Relaxed structures: SbS2

In SbS2, every Sb atom was replaced by P or As. Each began in the structure of SbS2, and the atoms and the lattice relaxed within its symmetry.

SbS2 (C2/m), relaxed in HSE06+D3 (VASP):
{"group": "C2/m", "cell": {"a": 13.673, "b": 3.921, "c": 5.477, "beta": 108.81}, "sites": [["S", "4i", 0.0074, 0.5, 0.3203], ["S", "4i", 0.2194, 0, 0.7265], ["Sb", "4i", 0.1418, 0, 0.2589]]}

SbS2 (C2/m), relaxed in rev-vdW-DF2 (Quantum ESPRESSO):
{"group": "C2/m", "cell": {"a": 13.727, "b": 3.948, "c": 5.464, "beta": 109.17}, "sites": [["S", "4i", 0.0044, 0.5, 0.3128], ["S", "4i", 0.2175, 0, 0.729], ["Sb", "4i", 0.1416, 0, 0.2483]]}

PS2 (C2/m), unstable to distortion according to a learned potential, relaxed in HSE06+D3 (VASP):
{"group": "C2/m", "cell": {"a": 12.913, "b": 3.498, "c": 5.404, "beta": 109.46}, "sites": [["P", "4i", 0.1454, 0, 0.3109], ["S", "4i", 0.0147, 0.5, 0.3258], ["S", "4i", 0.2218, 0, 0.7151]]}

PS2 (C2/m), unstable to distortion according to a learned potential, relaxed in rev-vdW-DF2 (Quantum ESPRESSO):
{"group": "C2/m", "cell": {"a": 12.993, "b": 3.553, "c": 5.348, "beta": 112.05}, "sites": [["P", "4i", 0.1423, 0, 0.2965], ["S", "4i", 0.0086, 0.5, 0.3132], ["S", "4i", 0.2236, 0, 0.7229]]}

PS2 (C2/m), unstable to distortion according to a learned potential, relaxed in r2SCAN+D3(BJ) (VASP):
{"group": "C2/m", "cell": {"a": 12.969, "b": 3.525, "c": 5.456, "beta": 113.81}, "sites": [["P", "4i", 0.1398, 0, 0.3057], ["S", "4i", 0.0077, 0.5, 0.3202], ["S", "4i", 0.2281, 0, 0.7205]]}

AsS2 (C2/m), unstable to distortion according to a learned potential, relaxed in HSE06+D3 (VASP):
{"group": "C2/m", "cell": {"a": 13.235, "b": 3.681, "c": 5.373, "beta": 107.48}, "sites": [["As", "4i", 0.1467, 0, 0.2954], ["S", "4i", 0.0128, 0.5, 0.3228], ["S", "4i", 0.2187, 0, 0.7249]]}

AsS2 (C2/m), held on the lattice of SbS2, relaxed in HSE06+D3 (VASP):
{"group": "C2/m", "cell": {"a": 13.675, "b": 3.921, "c": 5.476, "beta": 108.82}, "sites": [["As", "4i", 0.1471, 0, 0.3132], ["S", "4i", 0.0182, 0.5, 0.334], ["S", "4i", 0.2295, 0, 0.7314]]}

AsS2 (C2/m), held on the lattice of SbS2, relaxed in rev-vdW-DF2 (Quantum ESPRESSO):
{"group": "C2/m", "cell": {"a": 13.726, "b": 3.948, "c": 5.464, "beta": 109.2}, "sites": [["As", "4i", 0.1469, 0, 0.3036], ["S", "4i", 0.0143, 0.5, 0.3247], ["S", "4i", 0.2269, 0, 0.7341]]}
